Monoclinic Pd3AgZn from first principles

The starting structure is a calculated one from the Alexandria database (agm005760519).

We optimised the atoms and lattice with plane-wave r2SCAN in our DFT code, keeping the symmetry. We then ran the hybrid HSE06 (our DFT code) on the result. For comparison we relaxed it with PBEsol (our DFT code) and the machine-learned potential PET-MAD-S 1.6.

Computing times, on virtual CPUs of a shared AMD EPYC server
Method | k-points | One run
r2SCAN (our DFT code) | 11×4×11 | 89 s on 2 CPUs
r2SCAN (VASP) | 11×4×11 | not given
PBEsol (our DFT code) | 11×4×11 | 2 min on 1 CPU
r2SCAN+SOC (our DFT code) | 11×4×11 | 2.3 min on 6 CPUs
HSE06 (our DFT code) | 10×4×10 | 3.4 min on 12 CPUs
PET-MAD-S 1.6 | n/a | under 1 s on 1 CPU
One run is the wall time to compute the 10-atom cell from scratch, at fixed geometry with those k-points, plus any analysis of its bands, orbitals and charges, which differs between methods.

HSE06 tends to make a metal's bands too wide and its moments too large, so a GGA is often nearer to measurement. The density of states is a broadened average over interpolated bands, and can be 20% or more from the value at the Fermi level itself.

The crystal is monoclinic (C2/m). Its primitive cell in POSCAR format:
Pd3AgZn
1.0
0 2.889 0
-1.4601 0 7.0841
7.4024 -1.4445 -0.3343
Zn Pd Ag
2 6 2
Direct
0.3912 0.4427 0.7824
0.6088 0.5573 0.2176
0.999 0.2882 0.9981
0.001 0.7118 0.0019
0.1934 0.3568 0.3868
0.8066 0.6432 0.6132
0.2004 0.8397 0.4008
0.7996 0.1603 0.5992
0.404 0.9555 0.808
0.596 0.0445 0.192

At 0 K, PBEsol finds no imaginary vibration at the zone centre.

Formation energy (eV/atom): r2SCAN gives −0.307, PBEsol gives −0.275, PET-MAD-S 1.6 gives −0.300
Volume per atom (Å³): r2SCAN gives 15.01, PBEsol gives 14.64, PET-MAD-S 1.6 gives 15.03
Bulk modulus (GPa): PBEsol gives 167, PET-MAD-S 1.6 gives 135
Density of states at E_F (states/eV per atom): r2SCAN gives 0.34, HSE06 gives 0.25, PBEsol gives 0.41
Shear modulus (GPa): PBEsol gives 48, PET-MAD-S 1.6 gives 40
Debye temperature from elasticity (K): PBEsol gives 284, PET-MAD-S 1.6 gives 261

It has no band gap in r2SCAN. It has none in HSE06 either.